Relaxed structures: LiPt7

A uniaxial stress strained LiPt7 along [110]. Positive strain is tensile. The atoms and the rest of the lattice relaxed, so that the only stress is the imposed one.

LiPt7 (Fm-3m), relaxed in r2SCAN (VASP):
{"group": "Fm-3m", "cell": {"a": 7.8}, "sites": [["Li", "4b", 0, 0, 0.5], ["Pt", "4a", 0, 0, 0], ["Pt", "24d", 0, 0.25, 0.25]]}

LiPt7 (Fm-3m), -0.8% uniaxial strain along [110], relaxed in r2SCAN (VASP):
{"group": "Immm", "cell": {"a": 5.471, "b": 5.523, "c": 7.83}, "sites": [["Li", "2c", 0, 0, 0.5], ["Pt", "2a", 0, 0, 0], ["Pt", "2b", 0, 0.5, 0.5], ["Pt", "2d", 0, 0.5, 0], ["Pt", "8k", 0.25, 0.25, 0.25]]}

LiPt7 (Fm-3m), -0.8% uniaxial strain along [110], relaxed in PBE (VASP):
{"group": "Immm", "cell": {"a": 5.506, "b": 5.557, "c": 7.879}, "sites": [["Li", "2c", 0, 0, 0.5], ["Pt", "2a", 0, 0, 0], ["Pt", "2b", 0, 0.5, 0.5], ["Pt", "2d", 0, 0.5, 0], ["Pt", "8k", 0.25, 0.25, 0.25]]}

LiPt7 (Fm-3m), +0.8% uniaxial strain along [110], relaxed in r2SCAN (VASP):
{"group": "Immm", "cell": {"a": 5.508, "b": 5.559, "c": 7.769}, "sites": [["Li", "2c", 0, 0, 0.5], ["Pt", "2a", 0, 0, 0], ["Pt", "2b", 0, 0.5, 0.5], ["Pt", "2d", 0, 0.5, 0], ["Pt", "8k", 0.25, 0.25, 0.25]]}

LiPt7 (Fm-3m), +0.8% uniaxial strain along [110], relaxed in PBE (VASP):
{"group": "Immm", "cell": {"a": 5.543, "b": 5.595, "c": 7.817}, "sites": [["Li", "2c", 0, 0, 0.5], ["Pt", "2a", 0, 0, 0], ["Pt", "2b", 0, 0.5, 0.5], ["Pt", "2d", 0, 0.5, 0], ["Pt", "8k", 0.25, 0.25, 0.25]]}

LiPt7 (Fm-3m), +1.6% uniaxial strain along [110], relaxed in r2SCAN (VASP):
{"group": "Immm", "cell": {"a": 5.5, "b": 5.604, "c": 7.737}, "sites": [["Li", "2c", 0, 0, 0.5], ["Pt", "2a", 0, 0, 0], ["Pt", "2b", 0, 0.5, 0.5], ["Pt", "2d", 0, 0.5, 0], ["Pt", "8k", 0.25, 0.25, 0.25]]}

LiPt7 (Fm-3m), +1.6% uniaxial strain along [110], relaxed in PBE (VASP):
{"group": "Immm", "cell": {"a": 5.536, "b": 5.639, "c": 7.784}, "sites": [["Li", "2c", 0, 0, 0.5], ["Pt", "2a", 0, 0, 0], ["Pt", "2b", 0, 0.5, 0.5], ["Pt", "2d", 0, 0.5, 0], ["Pt", "8k", 0.25, 0.25, 0.25]]}

LiPt7 (Fm-3m), +1.6% uniaxial strain along [110], other dimensions held, relaxed in r2SCAN (VASP):
{"group": "Immm", "cell": {"a": 5.515, "b": 5.604, "c": 7.8}, "sites": [["Li", "2c", 0, 0, 0.5], ["Pt", "2a", 0, 0, 0], ["Pt", "2b", 0, 0.5, 0.5], ["Pt", "2d", 0, 0.5, 0], ["Pt", "8k", 0.25, 0.25, 0.25]]}

LiPt7 (Fm-3m), +1.6% uniaxial strain along [110], other dimensions held, relaxed in PBE (VASP):
{"group": "Immm", "cell": {"a": 5.55, "b": 5.639, "c": 7.849}, "sites": [["Li", "2c", 0, 0, 0.5], ["Pt", "2a", 0, 0, 0], ["Pt", "2b", 0, 0.5, 0.5], ["Pt", "2d", 0, 0.5, 0], ["Pt", "8k", 0.25, 0.25, 0.25]]}
